Relaxed structures: BeTe

In BeTe, a fraction x of the Be atoms was replaced by Mg. Every composition used one cell of 8 atoms with 4 of these sites, and the atoms and the lattice relaxed.

BeTe (F-43m), relaxed in AM05 (ABINIT):
{"group": "F-43m", "cell": {"a": 5.619}, "sites": [["Be", "4a", 0, 0, 0], ["Te", "4c", 0.25, 0.25, 0.25]]}

MgBe3Te4 (P-43m), relaxed in r2SCAN (VASP):
{"group": "P-43m", "cell": {"a": 5.876}, "sites": [["Be", "3c", 0, 0.5, 0.5], ["Mg", "1a", 0, 0, 0], ["Te", "4e", 0.2653, 0.2653, 0.2653]]}

MgBe3Te4 (P-43m), relaxed in r2SCAN+rVV10 (VASP):
{"group": "P-43m", "cell": {"a": 5.859}, "sites": [["Be", "3c", 0, 0.5, 0.5], ["Mg", "1a", 0, 0, 0], ["Te", "4e", 0.2654, 0.2654, 0.2654]]}

Mg3BeTe4 (P-43m), relaxed in r2SCAN (VASP):
{"group": "P-43m", "cell": {"a": 6.263}, "sites": [["Be", "1b", 0.5, 0.5, 0.5], ["Mg", "3d", 0, 0, 0.5], ["Te", "4e", 0.269, 0.269, 0.731]]}

Mg3BeTe4 (P-43m), relaxed in PBEsol (Quantum ESPRESSO):
{"group": "P-43m", "cell": {"a": 6.23}, "sites": [["Be", "1b", 0.5, 0.5, 0.5], ["Mg", "3d", 0, 0, 0.5], ["Te", "4e", 0.2706, 0.2706, 0.7294]]}

Mg3BeTe4 (P-43m), relaxed in r2SCAN+rVV10 (VASP):
{"group": "P-43m", "cell": {"a": 6.243}, "sites": [["Be", "1b", 0.5, 0.5, 0.5], ["Mg", "3d", 0, 0, 0.5], ["Te", "4e", 0.269, 0.269, 0.731]]}
